Relaxed structures: Sc4GaN3

The amount of S in Sc4GaN3 was varied, by putting it in place of one N atom (site 1 of 2) in cells of 64 and 16 atoms. In each cell the atoms and the lattice relaxed.

Sc4GaN3 (P63/mmc), relaxed in r2SCAN (our DFT code):
{"group": "P6_3/mmc", "cell": {"a": 3.2, "c": 24.41}, "sites": [["Ga", "2c", "1/3", "2/3", 0.25], ["N", "2a", 0, 0, 0], ["N", "4f", "1/3", "2/3", 0.6082], ["Sc", "4e", 0, 0, 0.1556], ["Sc", "4f", "1/3", "2/3", 0.0518]]}

Sc4GaN3 (P63/mmc), relaxed in PBEsol (our DFT code):
{"group": "P6_3/mmc", "cell": {"a": 3.175, "c": 24.291}, "sites": [["Ga", "2c", "1/3", "2/3", 0.25], ["N", "2a", 0, 0, 0], ["N", "4f", "1/3", "2/3", 0.6081], ["Sc", "4e", 0, 0, 0.1551], ["Sc", "4f", "1/3", "2/3", 0.0516]]}

Sc4GaN3 (P63/mmc), relaxed in LDA (VASP):
{"group": "P6_3/mmc", "cell": {"a": 3.152, "c": 24.074}, "sites": [["Ga", "2c", "1/3", "2/3", 0.25], ["N", "2a", 0, 0, 0], ["N", "4f", "1/3", "2/3", 0.6084], ["Sc", "4e", 0, 0, 0.1554], ["Sc", "4f", "1/3", "2/3", 0.0517]]}

Sc4GaN3 (P63/mmc), relaxed in HSE06 (our DFT code):
{"group": "P6_3/mmc", "cell": {"a": 3.195, "c": 24.406}, "sites": [["Ga", "2c", "1/3", "2/3", 0.25], ["N", "2a", 0, 0, 0], ["N", "4f", "1/3", "2/3", 0.608], ["Sc", "4e", 0, 0, 0.1553], ["Sc", "4f", "1/3", "2/3", 0.0517]]}

Sc4GaN3 (P63/mmc), relaxed in HISS (our DFT code):
{"group": "P6_3/mmc", "cell": {"a": 3.189, "c": 24.327}, "sites": [["Ga", "2c", "1/3", "2/3", 0.25], ["N", "2a", 0, 0, 0], ["N", "4f", "1/3", "2/3", 0.608], ["Sc", "4e", 0, 0, 0.1557], ["Sc", "4f", "1/3", "2/3", 0.0518]]}

S substituting for N (site 1 of 2) in Sc4GaN3 (P63/mmc), 4.17% S, relaxed in r2SCAN (our DFT code):
{"group": "P-3m1", "cell": {"a": 6.44, "c": 24.464}, "sites": [["Ga", "2d", "1/3", "2/3", 0.7482], ["Ga", "6i", 0.1588, 0.3176, 0.2512], ["N", "1b", 0, 0, 0.5], ["N", "2d", "1/3", "2/3", 0.1111], ["N", "2d", "1/3", "2/3", 0.3918], ["N", "3e", 0, 0.5, 0], ["N", "3f", 0, 0.5, 0.5], ["N", "6i", 0.1671, 0.3341, 0.6076], ["N", "6i", 0.1682, 0.3365, 0.89], ["S", "1a", 0, 0, 0], ["Sc", "2c", 0, 0, 0.1553], ["Sc", "2c", 0, 0, 0.3462], ["Sc", "2d", "1/3", "2/3", 0.5516], ["Sc", "2d", "1/3", "2/3", 0.9475], ["Sc", "6i", 0.0003, 0.5001, 0.655], ["Sc", "6i", 0.0042, 0.5021, 0.8414], ["Sc", "6i", 0.1668, 0.3337, 0.4485], ["Sc", "6i", 0.1766, 0.3532, 0.0559]]}

S substituting for N (site 1 of 2) in Sc4GaN3 (P63/mmc), 4.17% S, relaxed in PBEsol (our DFT code):
{"group": "P-3m1", "cell": {"a": 6.389, "c": 24.347}, "sites": [["Ga", "2d", "1/3", "2/3", 0.7483], ["Ga", "6i", 0.162, 0.3239, 0.2512], ["N", "1b", 0, 0, 0.5], ["N", "2d", "1/3", "2/3", 0.1111], ["N", "2d", "1/3", "2/3", 0.3921], ["N", "3e", 0, 0.5, 0], ["N", "3f", 0, 0.5, 0.5], ["N", "6i", 0.1669, 0.3338, 0.6076], ["N", "6i", 0.1681, 0.3362, 0.8901], ["S", "1a", 0, 0, 0], ["Sc", "2c", 0, 0, 0.1551], ["Sc", "2c", 0, 0, 0.3463], ["Sc", "2d", "1/3", "2/3", 0.5514], ["Sc", "2d", "1/3", "2/3", 0.9478], ["Sc", "6i", 0.0001, 0.5001, 0.6544], ["Sc", "6i", 0.004, 0.502, 0.8422], ["Sc", "6i", 0.1668, 0.3335, 0.4487], ["Sc", "6i", 0.1765, 0.353, 0.0556]]}

S substituting for N (site 1 of 2) in Sc4GaN3 (P63/mmc), 4.17% S, relaxed in HSE06 (our DFT code):
{"group": "P-3m1", "cell": {"a": 6.427, "c": 24.483}, "sites": [["Ga", "2d", "1/3", "2/3", 0.7483], ["Ga", "6i", 0.1628, 0.3256, 0.2511], ["N", "1b", 0, 0, 0.5], ["N", "2d", "1/3", "2/3", 0.1106], ["N", "2d", "1/3", "2/3", 0.3923], ["N", "3e", 0, 0.5, 0], ["N", "3f", 0, 0.5, 0.5], ["N", "6i", 0.1668, 0.3337, 0.6075], ["N", "6i", 0.1681, 0.3361, 0.8903], ["S", "1a", 0, 0, 0], ["Sc", "2c", 0, 0, 0.1553], ["Sc", "2c", 0, 0, 0.3462], ["Sc", "2d", "1/3", "2/3", 0.5514], ["Sc", "2d", "1/3", "2/3", 0.9478], ["Sc", "6i", 0.0001, 0.5, 0.6544], ["Sc", "6i", 0.004, 0.502, 0.8422], ["Sc", "6i", 0.1667, 0.3335, 0.4487], ["Sc", "6i", 0.1765, 0.3529, 0.0556]]}

S substituting for N (site 1 of 2) in Sc4GaN3 (P63/mmc), 16.7% S, relaxed in r2SCAN (our DFT code):
16
Lattice="3.249 0 0 -1.6245 2.8137 0 0 0 25.0084" pbc="T T T"
S 0 0 0
Sc 0 1.876 1.762
N 1.625 0.938 2.953
Sc 0 0 4.198
Ga 0 1.876 6.448
Sc 0 0 8.739
N 1.625 0.938 9.875
Sc 0 1.876 11.25
N 0 0 12.504
Sc 1.625 0.938 13.758
N 0 1.876 15.133
Sc 0 0 16.27
Ga 1.625 0.938 18.56
Sc 0 0 20.811
N 0 1.876 22.055
Sc 1.625 0.938 23.246

S substituting for N (site 1 of 2) in Sc4GaN3 (P63/mmc), 16.7% S, relaxed in PBEsol (our DFT code):
16
Lattice="3.2188 0 0 -1.6094 2.7876 0 0 0 24.9032" pbc="T T T"
S 0 0 0
Sc 0 1.858 1.745
N 1.609 0.929 2.943
Sc 0 0 4.164
Ga 0 1.858 6.422
Sc 0 0 8.716
N 1.609 0.929 9.837
Sc 0 1.858 11.208
N 0 0 12.452
Sc 1.609 0.929 13.696
N 0 1.858 15.066
Sc 0 0 16.188
Ga 1.609 0.929 18.481
Sc 0 0 20.739
N 0 1.858 21.96
Sc 1.609 0.929 23.158

S substituting for N (site 1 of 2) in Sc4GaN3 (P63/mmc), 16.7% S, relaxed in LDA (VASP):
16
Lattice="3.1944 0 0 -1.5972 2.7664 0 0 0 24.678" pbc="T T T"
S 0 0 0
Sc 0 1.844 1.735
N 1.597 0.922 2.928
Sc 0 0 4.139
Ga 0 1.844 6.366
Sc 0 0 8.629
N 1.597 0.922 9.744
Sc 0 1.844 11.104
N 0 0 12.339
Sc 1.597 0.922 13.574
N 0 1.844 14.934
Sc 0 0 16.049
Ga 1.597 0.922 18.312
Sc 0 0 20.539
N 0 1.844 21.75
Sc 1.597 0.922 22.943

S substituting for N (site 1 of 2) in Sc4GaN3 (P63/mmc), 16.7% S, relaxed in HSE06 (our DFT code):
16
Lattice="3.2407 0 0 -1.6204 2.8065 0 0 0 25.0267" pbc="T T T"
S 0 0 0
Sc 0 1.871 1.764
N 1.62 0.936 2.947
Sc 0 0 4.191
Ga 0 1.871 6.452
Sc 0 0 8.751
N 1.62 0.936 9.891
Sc 0 1.871 11.26
N 0 0 12.513
Sc 1.62 0.936 13.767
N 0 1.871 15.136
Sc 0 0 16.276
Ga 1.62 0.936 18.575
Sc 0 0 20.835
N 0 1.871 22.08
Sc 1.62 0.936 23.263

S substituting for N (site 1 of 2) in Sc4GaN3 (P63/mmc), 16.7% S, relaxed in HISS (our DFT code):
16
Lattice="3.2368 0 0 -1.6184 2.8032 0 0 0 24.927" pbc="T T T"
S 0 0 0
Sc 0 1.869 1.759
N 1.618 0.934 2.933
Sc 0 0 4.185
Ga 0 1.869 6.424
Sc 0 0 8.703
N 1.618 0.934 9.849
Sc 0 1.869 11.21
N 0 0 12.464
Sc 1.618 0.934 13.717
N 0 1.869 15.078
Sc 0 0 16.224
Ga 1.618 0.934 18.503
Sc 0 0 20.742
N 0 1.869 21.994
Sc 1.618 0.934 23.168
